Relaxed structures: ScZr4Cu

Films of ScZr4Cu were cut with (110) or (101) faces. Each has the bulk's composition, and bare surfaces. Indices refer to the conventional cell of the ordered crystal (P4/mmm). The in-plane lattice was held at the bulk's, and all atoms relaxed.

The (101) surface of ScZr4Cu (P4/mmm), 12.3 Å film, relaxed in r2SCAN:
24
Lattice="12.9257 0 0 0 3.2083 0 0 0 24.4115" pbc="T T F"
Zr 7.94 0 6.66
Zr 2.014 1.604 6.725
Sc 12.079 0 7.465
Cu 5.733 1.604 7.503
Zr 3.653 0 8.64
Zr 9.386 1.604 8.707
Zr 0.95 1.604 9.537
Zr 6.806 0 9.558
Sc 11.377 0 10.633
Cu 4.9 1.604 10.877
Zr 2.762 0 11.641
Zr 8.567 1.604 11.649
Zr 6.175 0 12.771
Zr 0.37 1.604 12.763
Cu 4.036 1.604 13.534
Sc 10.485 0 13.779
Zr 2.131 0 14.854
Zr 7.986 1.604 14.875
Zr 12.477 1.604 15.704
Zr 5.284 0 15.771
Sc 9.784 0 16.946
Cu 3.204 1.604 16.909
Zr 6.923 1.604 17.686
Zr 0.996 0 17.751

The (101) surface of ScZr4Cu (P4/mmm), 12.3 Å film, relaxed in PBEsol:
24
Lattice="12.7335 0 0 0 3.1631 0 0 0 24.4115" pbc="T T F"
Zr 7.88 0 6.75
Zr 2.013 1.582 6.819
Sc 11.893 0 7.528
Cu 5.646 1.582 7.542
Zr 3.616 0 8.711
Zr 9.314 1.582 8.757
Zr 6.734 0 9.582
Zr 0.926 1.582 9.578
Sc 11.22 0 10.672
Cu 4.818 1.582 10.893
Zr 2.695 0 11.66
Zr 8.477 1.582 11.654
Zr 6.109 0 12.751
Zr 0.326 1.582 12.757
Cu 3.985 1.582 13.519
Sc 10.318 0 13.739
Zr 2.07 0 14.829
Zr 7.877 1.582 14.834
Zr 5.188 0 15.701
Zr 12.224 1.582 15.655
Sc 9.644 0 16.883
Cu 3.158 1.582 16.869
Zr 6.791 1.582 17.593
Zr 0.924 0 17.662
